Computed properties of SrRhGe3 (I4mm)

SrRhGe3 was modelled from SrNiGe3 (I4mm) by replacing Ni by Rh.

The geometry is from r2SCAN (500 eV cutoff) under symmetry constraints. Values from the hybrid HSE06 follow a separate relaxation.

Computing times, on virtual CPUs of a shared AMD EPYC server
Method | k-points | One run
r2SCAN | 9×9×9 | 79 s on 1 CPU
r2SCAN+rVV10 | 9×9×9 | 54 s on 1 CPU
HSE06 | 7×7×7 | 85 s on 4 CPUs
PBEsol+DMFT (w2dynamics) | 10×10×10 | not given
One run is the wall time to compute the 5-atom cell from scratch, at fixed geometry with those k-points, plus any analysis of its bands, orbitals and charges, which differs between methods. DMFT's k-points and times are for primitive cells, which can have fewer atoms, and one run covers its bands and all the iterations of its loop.

The plasma energy is the unscreened one, from the bands' slopes on the Fermi surface, which was sampled on a fine grid of its own, and not on the k-mesh. It is not the plasmon's energy, which is shifted by transitions between bands. Among metals that have been measured, Drude fits to optical data mostly come within 10% of such values for simple and noble metals. They are up to about 40% lower for transition metals and their compounds, and lower still for strongly correlated ones. The mean over directions is a root mean square. The resistivity is only the part that phonons cause in a perfect, ordered crystal, by the Boltzmann equation with harmonic phonons and no thermal expansion. In tests, half of 74 compounds measured 1.1 to 2 times r2SCAN's value, or 1.2 to 2.1 times PBEsol's, in part from their defects. A quarter measured more, carbides often several times as much, and a few about a third less than was computed. The mean over directions is the inverse of the mean conductivity, and is near a polycrystal's value. HSE06 tends to make a metal's bands too wide and its moments too large, so a GGA is often nearer to measurement.

Method | Formation energy (eV/atom) | Volume per atom (Å³) | Resistivity from phonons at 300 K (mean over directions), in μΩ cm | Drude plasma energy (mean over directions), in eV
r2SCAN | −0.604 | 20.13 | 27.8 | 4.19
HSE06 | −0.635 | 20.01 | n/a | n/a

It has no band gap in r2SCAN, and the states at the Fermi level are mainly Ge p and Rh d. It has none in HSE06 either. Dynamical mean-field theory (PBEsol+DMFT in w2dynamics; U = 4.5 eV and J = 0.67 eV on Rh d) describes the paramagnet at 600 K. Such results depend on U and J. The paramagnet is a Fermi liquid. It has a mass enhancement of 1.0 and no large unscreened d moment.

At 0 K, r2SCAN finds no imaginary vibration in a supercell of 135 atoms.

The crystal is tetragonal, I4mm (No. 107), with a = 4.459 Å, c = 10.125 Å. Its sites are Rh 2a (0, 0, 0.6487); Ge 2a (0, 0, 0.4093), 4b (0, 1/2, 0.2527); Sr 2a (0, 0, 0.9996).